Relaxed structures: CaCu2Si

In CaCu2Si, every Ca atom was replaced by Sr, Y or Ba. Each began in the structure of CaCu2Si, and the atoms and the lattice relaxed within its symmetry.

CaCu2Si (P63/mmc), relaxed in LDA (GPAW):
{"group": "P6_3/mmc", "cell": {"a": 4.014, "c": 9.64}, "sites": [["Ca", "2c", "1/3", "2/3", 0.25], ["Cu", "4f", "1/3", "2/3", 0.5468], ["Si", "2a", 0, 0, 0]]}

CaCu2Si (P63/mmc), relaxed in r2SCAN+SOC (our DFT code):
{"group": "P6_3/mmc", "cell": {"a": 4.069, "c": 9.899}, "sites": [["Ca", "2c", "1/3", "2/3", 0.25], ["Cu", "4f", "1/3", "2/3", 0.5439], ["Si", "2a", 0, 0, 0]]}

SrCu2Si (P63/mmc), relaxed in PBEsol (our DFT code):
{"group": "P6_3/mmc", "cell": {"a": 4.1, "c": 10.5}, "sites": [["Cu", "4f", "1/3", "2/3", 0.537], ["Si", "2a", 0, 0, 0], ["Sr", "2c", "1/3", "2/3", 0.25]]}

SrCu2Si (P63/mmc), relaxed in r2SCAN+SOC (our DFT code):
{"group": "P6_3/mmc", "cell": {"a": 4.127, "c": 10.592}, "sites": [["Cu", "4f", "1/3", "2/3", 0.5357], ["Si", "2a", 0, 0, 0], ["Sr", "2c", "1/3", "2/3", 0.25]]}

SrCu2Si (P63/mmc), relaxed in OFR2 (VASP):
{"group": "P6_3/mmc", "cell": {"a": 4.106, "c": 10.52}, "sites": [["Cu", "4f", "1/3", "2/3", 0.537], ["Si", "2a", 0, 0, 0], ["Sr", "2c", "1/3", "2/3", 0.25]]}

SrCu2Si (P63/mmc), relaxed in HSE06 (our DFT code):
{"group": "P6_3/mmc", "cell": {"a": 4.174, "c": 10.59}, "sites": [["Cu", "4f", "1/3", "2/3", 0.5351], ["Si", "2a", 0, 0, 0], ["Sr", "2c", "1/3", "2/3", 0.25]]}

YCu2Si (P63/mmc), relaxed in PBEsol (our DFT code):
{"group": "P6_3/mmc", "cell": {"a": 4.047, "c": 9.094}, "sites": [["Cu", "4f", "1/3", "2/3", 0.5677], ["Si", "2a", 0, 0, 0], ["Y", "2c", "1/3", "2/3", 0.25]]}

YCu2Si (P63/mmc), relaxed in r2SCAN+SOC (our DFT code):
{"group": "P6_3/mmc", "cell": {"a": 4.056, "c": 9.281}, "sites": [["Cu", "4f", "1/3", "2/3", 0.5646], ["Si", "2a", 0, 0, 0], ["Y", "2c", "1/3", "2/3", 0.25]]}

YCu2Si (P63/mmc), relaxed in OFR2 (VASP):
{"group": "P6_3/mmc", "cell": {"a": 4.047, "c": 9.142}, "sites": [["Cu", "4f", "1/3", "2/3", 0.5674], ["Si", "2a", 0, 0, 0], ["Y", "2c", "1/3", "2/3", 0.25]]}

YCu2Si (P63/mmc), relaxed in HSE06 (our DFT code):
{"group": "P6_3/mmc", "cell": {"a": 4.09, "c": 9.245}, "sites": [["Cu", "4f", "1/3", "2/3", 0.5673], ["Si", "2a", 0, 0, 0], ["Y", "2c", "1/3", "2/3", 0.25]]}

BaCu2Si (P63/mmc), relaxed in LDA (GPAW):
{"group": "P6_3/mmc", "cell": {"a": 4.097, "c": 11.079}, "sites": [["Ba", "2c", "1/3", "2/3", 0.25], ["Cu", "4f", "1/3", "2/3", 0.5298], ["Si", "2a", 0, 0, 0]]}

BaCu2Si (P63/mmc), relaxed in OFR2 (VASP):
{"group": "P6_3/mmc", "cell": {"a": 4.143, "c": 11.141}, "sites": [["Ba", "2c", "1/3", "2/3", 0.25], ["Cu", "4f", "1/3", "2/3", 0.5298], ["Si", "2a", 0, 0, 0]]}

BaCu2Si (P63/mmc), relaxed in HSE06 (our DFT code):
{"group": "P6_3/mmc", "cell": {"a": 4.219, "c": 11.242}, "sites": [["Ba", "2c", "1/3", "2/3", 0.25], ["Cu", "4f", "1/3", "2/3", 0.5278], ["Si", "2a", 0, 0, 0]]}

SrCu2Si (P63/mmc), held on the lattice of CaCu2Si, relaxed in r2SCAN (our DFT code):
{"group": "P6_3/mmc", "cell": {"a": 4.069, "c": 9.897}, "sites": [["Cu", "4f", "1/3", "2/3", 0.5418], ["Si", "2a", 0, 0, 0], ["Sr", "2c", "1/3", "2/3", 0.25]]}

SrCu2Si (P63/mmc), held on the lattice of CaCu2Si, relaxed in PBEsol (our DFT code):
{"group": "P6_3/mmc", "cell": {"a": 4.05, "c": 9.789}, "sites": [["Cu", "4f", "1/3", "2/3", 0.5438], ["Si", "2a", 0, 0, 0], ["Sr", "2c", "1/3", "2/3", 0.25]]}

SrCu2Si (P63/mmc), held on the lattice of CaCu2Si, relaxed in r2SCAN+SOC (our DFT code):
{"group": "P6_3/mmc", "cell": {"a": 4.069, "c": 9.899}, "sites": [["Cu", "4f", "1/3", "2/3", 0.5418], ["Si", "2a", 0, 0, 0], ["Sr", "2c", "1/3", "2/3", 0.25]]}

SrCu2Si (P63/mmc), held on the lattice of CaCu2Si, relaxed in OFR2 (VASP):
{"group": "P6_3/mmc", "cell": {"a": 4.05, "c": 9.818}, "sites": [["Cu", "4f", "1/3", "2/3", 0.5435], ["Si", "2a", 0, 0, 0], ["Sr", "2c", "1/3", "2/3", 0.25]]}

SrCu2Si (P63/mmc), held on the lattice of CaCu2Si, relaxed in HSE06 (our DFT code):
{"group": "P6_3/mmc", "cell": {"a": 4.114, "c": 9.929}, "sites": [["Cu", "4f", "1/3", "2/3", 0.5415], ["Si", "2a", 0, 0, 0], ["Sr", "2c", "1/3", "2/3", 0.25]]}
